Crystal record: HfAuZn (P-6m2)

HfAuZn was built from HfCuZn (P-6m2) by replacing Cu by Au.

Method
Our DFT code relaxed the cell in PBEsol, with our DFT code's soft PAW datasets, plane waves to 420 eV, Gaussian smearing of 0.1 eV. A copy was also relaxed with the machine-learned potential PET-OMat-S.

Computing times, on virtual CPUs of a shared AMD EPYC server
Method | k-points | One run
PBEsol (our DFT code) | 10×10×13 | 25 s on 1 CPU
r2SCAN (our DFT code) | 10×10×13 | 36 s on 1 CPU
MS0 (VASP) | 10×10×13 | not given
HSE06 (our DFT code) | 8×8×11 | 40 s on 4 CPUs
HSE03 (our DFT code) | 8×8×11 | 33 s on 4 CPUs
PET-OMat-S | n/a | under 1 s on 1 CPU
One run is the wall time to compute the 3-atom cell from scratch, at fixed geometry with those k-points, plus any analysis of its bands, orbitals and charges, which differs between methods.

The plasma energy is the unscreened one, from the bands' slopes on the Fermi surface, which was sampled on a fine grid of its own, and not on the k-mesh. It is not the plasmon's energy, which is shifted by transitions between bands. Among metals that have been measured, Drude fits to optical data mostly come within 10% of such values for simple and noble metals. They are up to about 40% lower for transition metals and their compounds, and lower still for strongly correlated ones. The mean over directions is a root mean square, and can be far from the value in any one direction: here the values in the basal plane and along c differ by a factor of up to 2.0. Spin-orbit coupling can matter with Au and Hf: in tests on metals with 5d elements, it lowered the plasma energy by 5% typically and 17% at most. The resistivity is only the part that phonons cause in a perfect, ordered crystal, by the Boltzmann equation with harmonic phonons and no thermal expansion. In tests, half of 74 compounds measured 1.1 to 2 times r2SCAN's value, or 1.2 to 2.1 times PBEsol's, in part from their defects. A quarter measured more, carbides often several times as much, and a few about a third less than was computed. Spin-orbit coupling is left out, and can matter with Au or Hf: in tests with Ta, W, Re, Ir and Pt, leaving it out put the resistivity 4 to 36% low. The mean over directions is the inverse of the mean conductivity, and is near a polycrystal's value.

Structure
The crystal is hexagonal (P-6m2). Its primitive cell in POSCAR format:
HfAuZn
1.0
4.4669 0 0
-2.2335 3.8685 0
0 0 2.9499
Au Zn Hf
1 1 1
Direct
0.3333 0.6667 0.5
0.6667 0.3333 0.5
0 0 0

Stability
At 0 K, PBEsol finds no imaginary vibration in a supercell of 240 atoms.

Properties
Method | Formation energy (eV/atom) | Volume per atom (Å³) | Resistivity from phonons at 300 K (mean over directions), in μΩ cm | Drude plasma energy (mean over directions), in eV
PBEsol | −0.428 | 16.99 | 24.8 | 5.57
PET-OMat-S | −0.408 | 17.76 | n/a | n/a

It has no band gap in PBEsol. It has none in HSE06 or HSE03 either. r2SCAN in our DFT code disagrees on the resistivity from phonons at 300 K (mean over directions), giving 39.1 μΩ cm.